Relaxed structures: TaWSe2Te2

The amount of I in TaWSe2Te2 was varied, by putting it in place of one Te atom (next to 3 W) in cells of 24 and 12 atoms. In each cell the atoms and the lattice relaxed.

TaWSe2Te2 (P3m1), relaxed in rev-vdW-DF2 (Quantum ESPRESSO):
{"group": "P3m1", "cell": {"a": 3.493, "c": 13.555}, "sites": [["Se", "1a", 0, 0, 0.6164], ["Se", "1c", "2/3", "1/3", 0.3867], ["Ta", "1a", 0, 0, 0.2669], ["Te", "1a", 0, 0, 0.8717], ["Te", "1c", "2/3", "1/3", 0.1241], ["W", "1c", "2/3", "1/3", 0.7343]]}

I substituting for Te (next to 3 W) in TaWSe2Te2 (P3m1), 12.5% I, relaxed in rev-vdW-DF2 (Quantum ESPRESSO):
{"group": "P3m1", "cell": {"a": 6.997, "c": 13.354}, "sites": [["I", "1c", "2/3", "1/3", 0.8768], ["Se", "1a", 0, 0, 0.3923], ["Se", "1c", "2/3", "1/3", 0.6171], ["Se", "3d", 0.0043, 0.5022, 0.3837], ["Se", "3d", 0.1679, 0.3358, 0.6157], ["Ta", "1c", "2/3", "1/3", 0.266], ["Ta", "3d", 0.1588, 0.3176, 0.2642], ["Te", "1a", 0, 0, 0.1145], ["Te", "3d", 0, 0.5, 0.123], ["Te", "3d", 0.1662, 0.3325, 0.8763], ["W", "1a", 0, 0, 0.7356], ["W", "3d", 0.002, 0.501, 0.7364]]}

I substituting for Te (next to 3 W) in TaWSe2Te2 (P3m1), 25% I, relaxed in rev-vdW-DF2 (Quantum ESPRESSO):
12
Lattice="1.7451 -3.0226 0 -3.4903 0 0 0 0 -27.1359" pbc="T T T"
Te 0 0 -25.4
W 0 -2.015 -23.537
Se 0 0 -21.938
Se 0 -2.015 -18.837
Ta 0 0 -17.209
Te 0 -2.015 -15.282
I 0 0 -11.913
W 0 -2.015 -9.894
Se 0 0 -8.308
Se 0 -2.015 -5.228
Ta 0 0 -3.599
Te 0 -2.015 -1.67
